Relaxed structures: CaMg2Sb2

Hydrostatic pressure was applied to CaMg2Sb2. The atoms and the lattice relaxed at each pressure.

CaMg2Sb2 (P-3m1), at 2 GPa, relaxed in LDA (GPAW):
{"group": "P-3m1", "cell": {"a": 4.529, "c": 7.236}, "sites": [["Ca", "1a", 0, 0, 0], ["Mg", "2d", "1/3", "2/3", 0.6324], ["Sb", "2d", "1/3", "2/3", 0.2391]]}

CaMg2Sb2 (P-3m1), at 4 GPa, relaxed in PBEsol (VASP):
{"group": "P-3m1", "cell": {"a": 4.537, "c": 7.214}, "sites": [["Ca", "1a", 0, 0, 0], ["Mg", "2d", "1/3", "2/3", 0.6323], ["Sb", "2d", "1/3", "2/3", 0.237]]}

CaMg2Sb2 (P-3m1), at 4 GPa, relaxed in LDA (GPAW):
{"group": "P-3m1", "cell": {"a": 4.484, "c": 7.132}, "sites": [["Ca", "1a", 0, 0, 0], ["Mg", "2d", "1/3", "2/3", 0.6326], ["Sb", "2d", "1/3", "2/3", 0.2374]]}

CaMg2Sb2 (P-3m1), at 6 GPa, relaxed in PBEsol (VASP):
{"group": "P-3m1", "cell": {"a": 4.494, "c": 7.117}, "sites": [["Ca", "1a", 0, 0, 0], ["Mg", "2d", "1/3", "2/3", 0.6325], ["Sb", "2d", "1/3", "2/3", 0.2353]]}

CaMg2Sb2 (P-3m1), at 6 GPa, relaxed in LDA (GPAW):
{"group": "P-3m1", "cell": {"a": 4.445, "c": 7.04}, "sites": [["Ca", "1a", 0, 0, 0], ["Mg", "2d", "1/3", "2/3", 0.6329], ["Sb", "2d", "1/3", "2/3", 0.2358]]}

CaMg2Sb2 (P-3m1), at 8 GPa, relaxed in PBEsol (VASP):
{"group": "P-3m1", "cell": {"a": 4.458, "c": 7.029}, "sites": [["Ca", "1a", 0, 0, 0], ["Mg", "2d", "1/3", "2/3", 0.6327], ["Sb", "2d", "1/3", "2/3", 0.2338]]}

CaMg2Sb2 (P-3m1), at 8 GPa, relaxed in LDA (GPAW):
{"group": "P-3m1", "cell": {"a": 4.41, "c": 6.96}, "sites": [["Ca", "1a", 0, 0, 0], ["Mg", "2d", "1/3", "2/3", 0.633], ["Sb", "2d", "1/3", "2/3", 0.2346]]}
